Relaxed structures: Ru3Rh2Pt

In Ru3Rh2Pt, every Ru atom was replaced by Cu, Mo or W. Each began in the structure of Ru3Rh2Pt, and the atoms and the lattice relaxed within its symmetry.

Ru3Rh2Pt (P3m1), relaxed in r2SCAN (our DFT code):
{"group": "P3m1", "cell": {"a": 2.693, "c": 13.264}, "sites": [["Pt", "1a", 0, 0, 0.3353], ["Rh", "1c", "2/3", "1/3", 0.1598], ["Rh", "1c", "2/3", "1/3", 0.6669], ["Ru", "1a", 0, 0, 0.8366], ["Ru", "1b", "1/3", "2/3", 0.5054], ["Ru", "1b", "1/3", "2/3", 0.996]]}

Ru3Rh2Pt (P3m1), relaxed in PBEsol (our DFT code):
{"group": "P3m1", "cell": {"a": 2.681, "c": 13.192}, "sites": [["Pt", "1a", 0, 0, 0.3352], ["Rh", "1c", "2/3", "1/3", 0.1602], ["Rh", "1c", "2/3", "1/3", 0.667], ["Ru", "1a", 0, 0, 0.8362], ["Ru", "1b", "1/3", "2/3", 0.5051], ["Ru", "1b", "1/3", "2/3", 0.9963]]}

Ru3Rh2Pt (P3m1), relaxed in LDA (VASP):
{"group": "P3m1", "cell": {"a": 2.665, "c": 13.112}, "sites": [["Pt", "1a", 0, 0, 0.3351], ["Rh", "1c", "2/3", "1/3", 0.1599], ["Rh", "1c", "2/3", "1/3", 0.6672], ["Ru", "1a", 0, 0, 0.8362], ["Ru", "1b", "1/3", "2/3", 0.5054], ["Ru", "1b", "1/3", "2/3", 0.9962]]}

Ru3Rh2Pt (P3m1), relaxed in MS2 (VASP):
{"group": "P3m1", "cell": {"a": 2.688, "c": 13.215}, "sites": [["Pt", "1a", 0, 0, 0.3352], ["Rh", "1c", "2/3", "1/3", 0.1612], ["Rh", "1c", "2/3", "1/3", 0.6668], ["Ru", "1a", 0, 0, 0.8361], ["Ru", "1b", "1/3", "2/3", 0.504], ["Ru", "1b", "1/3", "2/3", 0.9967]]}

Ru3Rh2Pt (P3m1), relaxed in mBEEF (VASP):
{"group": "P3m1", "cell": {"a": 2.673, "c": 13.161}, "sites": [["Pt", "1a", 0, 0, 0.3355], ["Rh", "1c", "2/3", "1/3", 0.1608], ["Rh", "1c", "2/3", "1/3", 0.6664], ["Ru", "1a", 0, 0, 0.8366], ["Ru", "1b", "1/3", "2/3", 0.5043], ["Ru", "1b", "1/3", "2/3", 0.9964]]}

Ru3Rh2Pt (P3m1), relaxed in HSE06 (our DFT code):
{"group": "P3m1", "cell": {"a": 2.677, "c": 13.186}, "sites": [["Pt", "1a", 0, 0, 0.3357], ["Rh", "1c", "2/3", "1/3", 0.1599], ["Rh", "1c", "2/3", "1/3", 0.6667], ["Ru", "1a", 0, 0, 0.8371], ["Ru", "1b", "1/3", "2/3", 0.5055], ["Ru", "1b", "1/3", "2/3", 0.9952]]}

Cu3Rh2Pt (P3m1), relaxed in PBEsol (our DFT code):
{"group": "P3m1", "cell": {"a": 2.656, "c": 12.665}, "sites": [["Cu", "1a", 0, 0, 0.8368], ["Cu", "1b", "1/3", "2/3", 0.5065], ["Cu", "1b", "1/3", "2/3", 0.9917], ["Pt", "1a", 0, 0, 0.3369], ["Rh", "1c", "2/3", "1/3", 0.1566], ["Rh", "1c", "2/3", "1/3", 0.6715]]}

Cu3Rh2Pt (P3m1), relaxed in LDA (VASP):
{"group": "P3m1", "cell": {"a": 2.639, "c": 12.544}, "sites": [["Cu", "1a", 0, 0, 0.8371], ["Cu", "1b", "1/3", "2/3", 0.5069], ["Cu", "1b", "1/3", "2/3", 0.9911], ["Pt", "1a", 0, 0, 0.3371], ["Rh", "1c", "2/3", "1/3", 0.1559], ["Rh", "1c", "2/3", "1/3", 0.6719]]}

Cu3Rh2Pt (P3m1), relaxed in MS2 (VASP):
{"group": "P3m1", "cell": {"a": 2.657, "c": 12.609}, "sites": [["Cu", "1a", 0, 0, 0.8377], ["Cu", "1b", "1/3", "2/3", 0.5061], ["Cu", "1b", "1/3", "2/3", 0.9912], ["Pt", "1a", 0, 0, 0.3372], ["Rh", "1c", "2/3", "1/3", 0.1562], ["Rh", "1c", "2/3", "1/3", 0.6717]]}

Cu3Rh2Pt (P3m1), relaxed in mBEEF (VASP):
{"group": "P3m1", "cell": {"a": 2.649, "c": 12.68}, "sites": [["Cu", "1a", 0, 0, 0.8376], ["Cu", "1b", "1/3", "2/3", 0.5051], ["Cu", "1b", "1/3", "2/3", 0.9924], ["Pt", "1a", 0, 0, 0.3365], ["Rh", "1c", "2/3", "1/3", 0.1573], ["Rh", "1c", "2/3", "1/3", 0.671]]}

Cu3Rh2Pt (P3m1), relaxed in HSE06 (our DFT code):
{"group": "P3m1", "cell": {"a": 2.662, "c": 12.906}, "sites": [["Cu", "1a", 0, 0, 0.8361], ["Cu", "1b", "1/3", "2/3", 0.506], ["Cu", "1b", "1/3", "2/3", 0.9929], ["Pt", "1a", 0, 0, 0.3365], ["Rh", "1c", "2/3", "1/3", 0.157], ["Rh", "1c", "2/3", "1/3", 0.6715]]}

Mo3Rh2Pt (P3m1), unstable to distortion according to a learned potential, relaxed in PBEsol (our DFT code):
{"group": "P3m1", "cell": {"a": 2.732, "c": 13.636}, "sites": [["Mo", "1a", 0, 0, 0.8277], ["Mo", "1b", "1/3", "2/3", 0.0076], ["Mo", "1b", "1/3", "2/3", 0.5013], ["Pt", "1a", 0, 0, 0.3359], ["Rh", "1c", "2/3", "1/3", 0.1633], ["Rh", "1c", "2/3", "1/3", 0.6642]]}

Mo3Rh2Pt (P3m1), unstable to distortion according to a learned potential, relaxed in LDA (VASP):
{"group": "P3m1", "cell": {"a": 2.716, "c": 13.569}, "sites": [["Mo", "1a", 0, 0, 0.8276], ["Mo", "1b", "1/3", "2/3", 0.0076], ["Mo", "1b", "1/3", "2/3", 0.5016], ["Pt", "1a", 0, 0, 0.3357], ["Rh", "1c", "2/3", "1/3", 0.1634], ["Rh", "1c", "2/3", "1/3", 0.6642]]}

Mo3Rh2Pt (P3m1), unstable to distortion according to a learned potential, relaxed in MS2 (VASP):
{"group": "P3m1", "cell": {"a": 2.739, "c": 13.69}, "sites": [["Mo", "1a", 0, 0, 0.8275], ["Mo", "1b", "1/3", "2/3", 0.0078], ["Mo", "1b", "1/3", "2/3", 0.5004], ["Pt", "1a", 0, 0, 0.3358], ["Rh", "1c", "2/3", "1/3", 0.1646], ["Rh", "1c", "2/3", "1/3", 0.6639]]}

Mo3Rh2Pt (P3m1), unstable to distortion according to a learned potential, relaxed in mBEEF (VASP):
{"group": "P3m1", "cell": {"a": 2.725, "c": 13.653}, "sites": [["Mo", "1a", 0, 0, 0.8273], ["Mo", "1b", "1/3", "2/3", 0.0082], ["Mo", "1b", "1/3", "2/3", 0.5007], ["Pt", "1a", 0, 0, 0.3363], ["Rh", "1c", "2/3", "1/3", 0.1637], ["Rh", "1c", "2/3", "1/3", 0.6639]]}

Mo3Rh2Pt (P3m1), unstable to distortion according to a learned potential, relaxed in HSE06 (our DFT code):
{"group": "P3m1", "cell": {"a": 2.73, "c": 13.685}, "sites": [["Mo", "1a", 0, 0, 0.8269], ["Mo", "1b", "1/3", "2/3", 0.0084], ["Mo", "1b", "1/3", "2/3", 0.5011], ["Pt", "1a", 0, 0, 0.3367], ["Rh", "1c", "2/3", "1/3", 0.1626], ["Rh", "1c", "2/3", "1/3", 0.6644]]}

W3Rh2Pt (P3m1), relaxed in PBEsol (our DFT code):
{"group": "P3m1", "cell": {"a": 2.753, "c": 13.622}, "sites": [["Pt", "1a", 0, 0, 0.3359], ["Rh", "1c", "2/3", "1/3", 0.1636], ["Rh", "1c", "2/3", "1/3", 0.6642], ["W", "1a", 0, 0, 0.8275], ["W", "1b", "1/3", "2/3", 0.0083], ["W", "1b", "1/3", "2/3", 0.5005]]}

W3Rh2Pt (P3m1), relaxed in LDA (VASP):
{"group": "P3m1", "cell": {"a": 2.736, "c": 13.548}, "sites": [["Pt", "1a", 0, 0, 0.3357], ["Rh", "1c", "2/3", "1/3", 0.1636], ["Rh", "1c", "2/3", "1/3", 0.6642], ["W", "1a", 0, 0, 0.8275], ["W", "1b", "1/3", "2/3", 0.0083], ["W", "1b", "1/3", "2/3", 0.5008]]}

W3Rh2Pt (P3m1), relaxed in MS2 (VASP):
{"group": "P3m1", "cell": {"a": 2.754, "c": 13.649}, "sites": [["Pt", "1a", 0, 0, 0.3358], ["Rh", "1c", "2/3", "1/3", 0.1645], ["Rh", "1c", "2/3", "1/3", 0.664], ["W", "1a", 0, 0, 0.8276], ["W", "1b", "1/3", "2/3", 0.008], ["W", "1b", "1/3", "2/3", 0.4999]]}

W3Rh2Pt (P3m1), relaxed in mBEEF (VASP):
{"group": "P3m1", "cell": {"a": 2.737, "c": 13.595}, "sites": [["Pt", "1a", 0, 0, 0.3365], ["Rh", "1c", "2/3", "1/3", 0.1634], ["Rh", "1c", "2/3", "1/3", 0.6641], ["W", "1a", 0, 0, 0.8275], ["W", "1b", "1/3", "2/3", 0.0082], ["W", "1b", "1/3", "2/3", 0.5002]]}

W3Rh2Pt (P3m1), relaxed in HSE06 (our DFT code):
{"group": "P3m1", "cell": {"a": 2.758, "c": 13.64}, "sites": [["Pt", "1a", 0, 0, 0.3364], ["Rh", "1c", "2/3", "1/3", 0.1625], ["Rh", "1c", "2/3", "1/3", 0.6645], ["W", "1a", 0, 0, 0.8269], ["W", "1b", "1/3", "2/3", 0.0088], ["W", "1b", "1/3", "2/3", 0.5008]]}

Cu3Rh2Pt (P3m1), held on the lattice of Ru3Rh2Pt, spin-polarized, relaxed in r2SCAN (our DFT code):
{"group": "P3m1", "cell": {"a": 2.693, "c": 13.264}, "sites": [["Cu", "1a", 0, 0, 0.8358], ["Cu", "1b", "1/3", "2/3", 0.5062], ["Cu", "1b", "1/3", "2/3", 0.9929], ["Pt", "1a", 0, 0, 0.3372], ["Rh", "1c", "2/3", "1/3", 0.157], ["Rh", "1c", "2/3", "1/3", 0.6709]]}

Cu3Rh2Pt (P3m1), held on the lattice of Ru3Rh2Pt, spin-polarized, relaxed in PBEsol (our DFT code):
{"group": "P3m1", "cell": {"a": 2.681, "c": 13.192}, "sites": [["Cu", "1a", 0, 0, 0.8356], ["Cu", "1b", "1/3", "2/3", 0.5058], ["Cu", "1b", "1/3", "2/3", 0.9936], ["Pt", "1a", 0, 0, 0.3362], ["Rh", "1c", "2/3", "1/3", 0.1581], ["Rh", "1c", "2/3", "1/3", 0.6706]]}

Cu3Rh2Pt (P3m1), held on the lattice of Ru3Rh2Pt, spin-polarized, relaxed in LDA (VASP) (doubtful):
{"group": "P3m1", "cell": {"a": 2.665, "c": 13.113}, "sites": [["Cu", "1a", 0, 0, 0.8359], ["Cu", "1b", "1/3", "2/3", 0.5062], ["Cu", "1b", "1/3", "2/3", 0.9931], ["Pt", "1a", 0, 0, 0.3363], ["Rh", "1c", "2/3", "1/3", 0.1576], ["Rh", "1c", "2/3", "1/3", 0.671]]}

Cu3Rh2Pt (P3m1), held on the lattice of Ru3Rh2Pt, spin-polarized, relaxed in MS2 (VASP):
{"group": "P3m1", "cell": {"a": 2.688, "c": 13.215}, "sites": [["Cu", "1a", 0, 0, 0.8359], ["Cu", "1b", "1/3", "2/3", 0.5053], ["Cu", "1b", "1/3", "2/3", 0.9935], ["Pt", "1a", 0, 0, 0.3366], ["Rh", "1c", "2/3", "1/3", 0.1582], ["Rh", "1c", "2/3", "1/3", 0.6705]]}

Cu3Rh2Pt (P3m1), held on the lattice of Ru3Rh2Pt, spin-polarized, relaxed in mBEEF (VASP):
{"group": "P3m1", "cell": {"a": 2.673, "c": 13.161}, "sites": [["Cu", "1a", 0, 0, 0.8359], ["Cu", "1b", "1/3", "2/3", 0.5043], ["Cu", "1b", "1/3", "2/3", 0.9937], ["Pt", "1a", 0, 0, 0.3368], ["Rh", "1c", "2/3", "1/3", 0.1591], ["Rh", "1c", "2/3", "1/3", 0.6701]]}

Cu3Rh2Pt (P3m1), held on the lattice of Ru3Rh2Pt, spin-polarized, relaxed in HSE06 (our DFT code):
{"group": "P3m1", "cell": {"a": 2.677, "c": 13.186}, "sites": [["Cu", "1a", 0, 0, 0.8351], ["Cu", "1b", "1/3", "2/3", 0.5055], ["Cu", "1b", "1/3", "2/3", 0.9941], ["Pt", "1a", 0, 0, 0.3361], ["Rh", "1c", "2/3", "1/3", 0.1585], ["Rh", "1c", "2/3", "1/3", 0.6706]]}
